Gd2Pd3Si5 (Ibam)

The starting structure is that of Ce2Pd3Si5 (Ibam), with Ce replaced by Gd.

VASP relaxed the atoms and the lattice in PBE+U, with PBE PAW potentials (Si, Pd, Gd), a 520 eV cutoff, Gaussian smearing of 0.1 eV, U = 6 eV on Gd f and 5×5×5 k-points along the computed cell's own vectors. The spins are collinear and spin–orbit coupling is left out, so no moment has an orbital part. An atom's moment is the part within a sphere round it, so the atoms' moments needn't add up to the cell's. In a test, a search of spin orders like the one below ended with antiparallel spins for three in four known antiferromagnets, and with parallel ones for seven in eight ferromagnets.

Computing times, on virtual CPUs of a shared server
Method | k-points | Work | Runs | Total CPU time
PBE+U (VASP) | 5×5×5 | 1 cell of 20 atoms, relaxed | 5 | 36 h
A total includes any relaxation, mostly from another method's geometry, and further runs for band edges, spin states, other properties or references, whose cells and meshes can differ.

The PBE+U formation energy is against the pure elements, each relaxed by the same method, and has no fitted corrections. In a test on known compounds, such values lay typically 0.05 eV per atom from measured enthalpies, and over 0.18 in one case of ten. It doesn't show whether the crystal is stable against other compounds.

The crystal is orthorhombic (Ibam). Its 20-atom cell in JSON:
{"lattice_angstrom": [[-4.9917, 5.8388, 2.974], [4.9917, -5.8388, 2.974], [4.9917, 5.8388, -2.974]], "species": ["Si", "Si", "Si", "Si", "Si", "Si", "Si", "Si", "Si", "Si", "Pd", "Pd", "Pd", "Pd", "Pd", "Pd", "Gd", "Gd", "Gd", "Gd"], "fractional": [[0.3861, 0.6518, 0.0379], [0.6139, 0.3482, 0.9621], [0.8861, 0.8482, 0.7342], [0.1139, 0.1518, 0.2658], [0.475, 0.25, 0.225], [0.525, 0.75, 0.775], [0.025, 0.25, 0.775], [0.975, 0.75, 0.225], [0.75, 0.25, 0.5], [0.25, 0.75, 0.5], [0.75, 0.75, 0.0], [0.25, 0.25, 0.0], [0.3617, 0.8898, 0.2515], [0.6383, 0.1102, 0.7485], [0.8617, 0.6102, 0.4719], [0.1383, 0.3898, 0.5281], [0.1282, 0.7332, 0.8614], [0.8718, 0.2668, 0.1386], [0.6282, 0.7668, 0.3951], [0.3718, 0.2332, 0.6049]]}

Spin moments in μB, in the same order of atoms:
PBE+U: 0.00 0.00 0.00 0.00 0.00 0.00 0.00 0.00 0.00 0.00 0.00 0.00 0.00 0.00 0.00 0.00 6.91 6.91 −6.91 −6.91

Property | Method and value
Net spin moment of the 20-atom cell | PBE+U gives 0.00 μB
Formation energy | PBE+U gives −0.798 eV/atom
Volume | PBE+U gives 17.34 Å³ per atom

In PBE+U the state given has antiparallel spins that cancel, and no gap or one of under 0.1 eV. Its spins started with sizes of 7 μB on Gd. The crystal was first relaxed from a start with parallel spins, and two other patterns of signs were then tried at that geometry. The lower lay 3 meV per atom of Gd below the first state, so it was relaxed in its turn and is the one given. The first had parallel spins, with a net moment of 28.29 μB for this cell. So small a difference leaves the true order open. The relaxation kept the symmetry of the atoms and their starting spins. Any distortions of under 0.02 Å were then averaged out.